Relaxed structures: HfZrSe4

Biaxial strain was applied to HfZrSe4 in the (0001) plane. Positive strain is tensile. The atoms and the rest of the lattice relaxed, so that the only stress is the imposed one.

HfZrSe4 (R-3m), -3% biaxial strain in the (0001) plane, relaxed in PBEsol (VASP):
{"group": "R-3m", "cell": {"a": 4.799, "c": 18.714}, "sites": [["Hf", "3b", 0, 0, 0.5], ["Se", "6c", 0, 0, 0.1449], ["Se", "6c", 0, 0, 0.3583], ["Zr", "3a", 0, 0, 0]]}

HfZrSe4 (R-3m), -1.5% biaxial strain in the (0001) plane, relaxed in PBEsol (VASP):
{"group": "R-3m", "cell": {"a": 4.873, "c": 18.135}, "sites": [["Hf", "3b", 0, 0, 0.5], ["Se", "6c", 0, 0, 0.1487], ["Se", "6c", 0, 0, 0.3542], ["Zr", "3a", 0, 0, 0]]}

HfZrSe4 (R-3m), +1.5% biaxial strain in the (0001) plane, relaxed in PBEsol (VASP):
{"group": "R-3m", "cell": {"a": 5.022, "c": 17.722}, "sites": [["Hf", "3b", 0, 0, 0.5], ["Se", "6c", 0, 0, 0.1509], ["Se", "6c", 0, 0, 0.3515], ["Zr", "3a", 0, 0, 0]]}

HfZrSe4 (R-3m), +3% biaxial strain in the (0001) plane, relaxed in PBEsol (VASP):
{"group": "R-3m", "cell": {"a": 5.096, "c": 17.608}, "sites": [["Hf", "3b", 0, 0, 0.5], ["Se", "6c", 0, 0, 0.1512], ["Se", "6c", 0, 0, 0.351], ["Zr", "3a", 0, 0, 0]]}

HfZrSe4 (R-3m), +3% biaxial strain in the (0001) plane, other dimensions held, relaxed in PBEsol (VASP):
{"group": "R-3m", "cell": {"a": 5.096, "c": 17.881}, "sites": [["Hf", "3b", 0, 0, 0.5], ["Se", "6c", 0, 0, 0.1497], ["Se", "6c", 0, 0, 0.3526], ["Zr", "3a", 0, 0, 0]]}
